Computed properties of Zn3CdSTe3 (Cm)

Zn3CdSTe3 was modelled from Zn4STe3 (I-42m; itself made from ZnTe by substitution) by replacing 25% of the Zn by Cd in an ordered pattern.

The DFT code relaxed the cell in r2SCAN, with the DFT code's soft PAW datasets, plane waves to 500 eV, Gaussian smearing of 0.02 eV. A copy was also relaxed with the hybrid HSE06 and PBEsol.

Computing times, on virtual CPUs of a shared AMD EPYC server
Method | k-points | One run
r2SCAN | 6×6×6 | 3.3 min on 1 CPU
PBEsol | 6×6×6 | 2.3 min on 1 CPU
HSE06 | 3×3×3 | 2.3 min on 1 CPU
HSEsol+SOC | 3×3×3 | 4 min on 6 CPUs
One run is the wall time to compute the 8-atom cell from scratch, at fixed geometry with those k-points, plus any analysis of its bands, orbitals and charges, which differs between methods. Semilocal runs correct the energies, forces and stresses of HSE06 and HSEsol+SOC for a coarse k-mesh, and a single run's time leaves them out.

Spin-orbit coupling is left out of the properties listed below, though the crystal holds Te. The formation energy's elemental references include the S8 molecule. The HSE06 k-mesh is coarse, which can put its gap about 0.05 eV off.

The crystal is monoclinic, Cm (No. 8), with a = 8.580 Å, b = 8.545 Å, c = 7.353 Å, β = 125.1°. Its sites are S 2a (0.481, 0, 0.988); Cd 2a (0.848, 0, 0.236); Zn 4b (0.381, 0.229, 0.765), 2a (0.386, 0, 0.233); Te 2a (0.009, 0, 0.991), 4b (0.007, 0.262, 0.511). Zn has 1 S at 2.36 to 2.38 and 3 Te at 2.64 to 2.69 Å; Cd has 1 S at 2.57 and 3 Te at 2.79 to 2.83 Å.

At 0 K, r2SCAN finds no imaginary vibration at the zone centre. Its r2SCAN energy of mixing from Zn4STe3 and Cd4STe3 in the I-42m structure is +7 meV/atom.

Band gap (eV): r2SCAN gives 1.52, HSE06 gives 1.93, PBEsol gives 1.00
Formation energy (eV/atom): r2SCAN gives −0.628, HSE06 gives −0.659, PBEsol gives −0.464
Volume per atom (Å³): r2SCAN gives 27.56, HSE06 gives 27.91, PBEsol gives 26.88
Mean static permittivity: r2SCAN gives 10.6
Bulk modulus (GPa): HSE06 gives 50, PBEsol gives 53
Harmonic-mean electron mass (m_e): r2SCAN gives 0.125, HSE06 gives 0.130, PBEsol gives 0.091

In r2SCAN the gap is direct; the valence edge is mainly Te p; the conduction edge is mainly Zn s and Te s.